Relaxed structures: Fe3NiB2

In Fe3NiB2, every Ni atom was replaced by Mn, Co, Pd or Pt. Each began in the structure of Fe3NiB2, and the atoms and the lattice relaxed within its symmetry.

Fe3NiB2 (Fmm2), spin-polarized, relaxed in r2SCAN:
{"group": "Fmm2", "cell": {"a": 4.198, "b": 7.153, "c": 7.189}, "sites": [["B", "8b", 0.25, 0.25, 0.0845], ["Fe", "4a", 0, 0, 0.9971], ["Fe", "8c", 0, 0.1648, 0.334], ["Ni", "4a", 0, 0, 0.663]]}

Fe3NiB2 (Fmm2), spin-polarized, relaxed in HSE06:
{"group": "Fmm2", "cell": {"a": 4.21, "b": 7.228, "c": 7.292}, "sites": [["B", "8b", 0.25, 0.25, 0.0852], ["Fe", "4a", 0, 0, 0.9958], ["Fe", "8c", 0, 0.1657, 0.3342], ["Ni", "4a", 0, 0, 0.6623]]}

Fe3NiB2 (Fmm2), spin-polarized, relaxed in HISS:
{"group": "Fmm2", "cell": {"a": 4.194, "b": 7.223, "c": 7.296}, "sites": [["B", "8b", 0.25, 0.25, 0.0855], ["Fe", "4a", 0, 0, 0.9958], ["Fe", "8c", 0, 0.1658, 0.3338], ["Ni", "4a", 0, 0, 0.6625]]}

Fe3MnB2 (Fmm2), spin-polarized, relaxed in r2SCAN:
{"group": "Fmm2", "cell": {"a": 4.257, "b": 7.236, "c": 7.274}, "sites": [["B", "8b", 0.25, 0.25, 0.0826], ["Fe", "4a", 0, 0, 0.0011], ["Fe", "8c", 0, 0.1669, 0.3325], ["Mn", "4a", 0, 0, 0.6658]]}

Fe3MnB2 (Fmm2), spin-polarized, relaxed in HSE06:
{"group": "Fmm2", "cell": {"a": 4.26, "b": 7.405, "c": 7.423}, "sites": [["B", "8b", 0.25, 0.25, 0.0831], ["Fe", "4a", 0, 0, 0.9981], ["Fe", "8c", 0, 0.1648, 0.3336], ["Mn", "4a", 0, 0, 0.6656]]}

Fe3MnB2 (Fmm2), spin-polarized, relaxed in HISS:
{"group": "Fmm2", "cell": {"a": 4.211, "b": 7.565, "c": 7.541}, "sites": [["B", "8b", 0.25, 0.25, 0.4173], ["Fe", "4a", 0, 0, 0.004], ["Fe", "8c", 0, 0.1658, 0.666], ["Mn", "4a", 0, 0, 0.3325]]}

Fe3CoB2 (Fmm2), spin-polarized, relaxed in HSE06:
{"group": "Fmm2", "cell": {"a": 4.251, "b": 7.292, "c": 7.284}, "sites": [["B", "8b", 0.25, 0.25, 0.4167], ["Co", "4a", 0, 0, 0.3365], ["Fe", "4a", 0, 0, 0.0024], ["Fe", "8c", 0, 0.1681, 0.6654]]}

Fe3CoB2 (Fmm2), spin-polarized, relaxed in HISS:
{"group": "Fmm2", "cell": {"a": 4.274, "b": 7.284, "c": 7.334}, "sites": [["B", "8b", 0.25, 0.25, 0.0831], ["Co", "4a", 0, 0, 0.6645], ["Fe", "4a", 0, 0, 0.9961], ["Fe", "8c", 0, 0.1704, 0.3351]]}

Fe3PdB2 (Fmm2), spin-polarized, unstable to distortion according to a learned potential, relaxed in r2SCAN:
{"group": "Fmm2", "cell": {"a": 4.362, "b": 7.372, "c": 7.393}, "sites": [["B", "8b", 0.25, 0.25, 0.0795], ["Fe", "4a", 0, 0, 0.003], ["Fe", "8c", 0, 0.1669, 0.3333], ["Pd", "4a", 0, 0, 0.6684]]}

Fe3PdB2 (Fmm2), spin-polarized, unstable to distortion according to a learned potential, relaxed in HSE06:
{"group": "Fmm2", "cell": {"a": 4.361, "b": 7.444, "c": 7.511}, "sites": [["B", "8b", 0.25, 0.25, 0.0812], ["Fe", "4a", 0, 0, 0.9999], ["Fe", "8c", 0, 0.1678, 0.3336], ["Pd", "4a", 0, 0, 0.6674]]}

Fe3PdB2 (Fmm2), spin-polarized, unstable to distortion according to a learned potential, relaxed in HISS:
{"group": "Fmm2", "cell": {"a": 4.33, "b": 7.481, "c": 7.515}, "sites": [["B", "8b", 0.25, 0.25, 0.0812], ["Fe", "4a", 0, 0, 0.0004], ["Fe", "8c", 0, 0.1676, 0.3329], ["Pd", "4a", 0, 0, 0.6684]]}

Fe3PtB2 (Fmm2), spin-polarized, unstable to distortion according to a learned potential, relaxed in r2SCAN:
{"group": "Fmm2", "cell": {"a": 4.376, "b": 7.335, "c": 7.502}, "sites": [["B", "8b", 0.25, 0.25, 0.0798], ["Fe", "4a", 0, 0, 0.9999], ["Fe", "8c", 0, 0.1677, 0.335], ["Pt", "4a", 0, 0, 0.6676]]}

Fe3PtB2 (Fmm2), spin-polarized, unstable to distortion according to a learned potential, relaxed in HSE06:
{"group": "Fmm2", "cell": {"a": 4.377, "b": 7.393, "c": 7.645}, "sites": [["B", "8b", 0.25, 0.25, 0.0827], ["Fe", "4a", 0, 0, 0.995], ["Fe", "8c", 0, 0.1683, 0.3359], ["Pt", "4a", 0, 0, 0.6648]]}

Fe3PtB2 (Fmm2), spin-polarized, unstable to distortion according to a learned potential, relaxed in HISS:
{"group": "Fmm2", "cell": {"a": 4.24, "b": 7.541, "c": 7.757}, "sites": [["B", "8b", 0.25, 0.25, 0.0821], ["Fe", "4a", 0, 0, 0.9908], ["Fe", "8c", 0, 0.1681, 0.3368], ["Pt", "4a", 0, 0, 0.6685]]}

Fe3PtB2 (Fmm2), held on the lattice of Fe3NiB2, spin-polarized, relaxed in r2SCAN:
{"group": "Fmm2", "cell": {"a": 4.199, "b": 7.153, "c": 7.189}, "sites": [["B", "8b", 0.25, 0.25, 0.0786], ["Fe", "4a", 0, 0, 0.0013], ["Fe", "8c", 0, 0.1659, 0.3341], ["Pt", "4a", 0, 0, 0.6704]]}

Fe3PtB2 (Fmm2), held on the lattice of Fe3NiB2, spin-polarized, relaxed in HSE06:
{"group": "Fmm2", "cell": {"a": 4.21, "b": 7.229, "c": 7.292}, "sites": [["B", "8b", 0.25, 0.25, 0.0802], ["Fe", "4a", 0, 0, 0.9988], ["Fe", "8c", 0, 0.1665, 0.3346], ["Pt", "4a", 0, 0, 0.6686]]}

Fe3PtB2 (Fmm2), held on the lattice of Fe3NiB2, spin-polarized, relaxed in HISS:
{"group": "Fmm2", "cell": {"a": 4.193, "b": 7.224, "c": 7.297}, "sites": [["B", "8b", 0.25, 0.25, 0.0802], ["Fe", "4a", 0, 0, 0.999], ["Fe", "8c", 0, 0.1667, 0.3341], ["Pt", "4a", 0, 0, 0.6693]]}
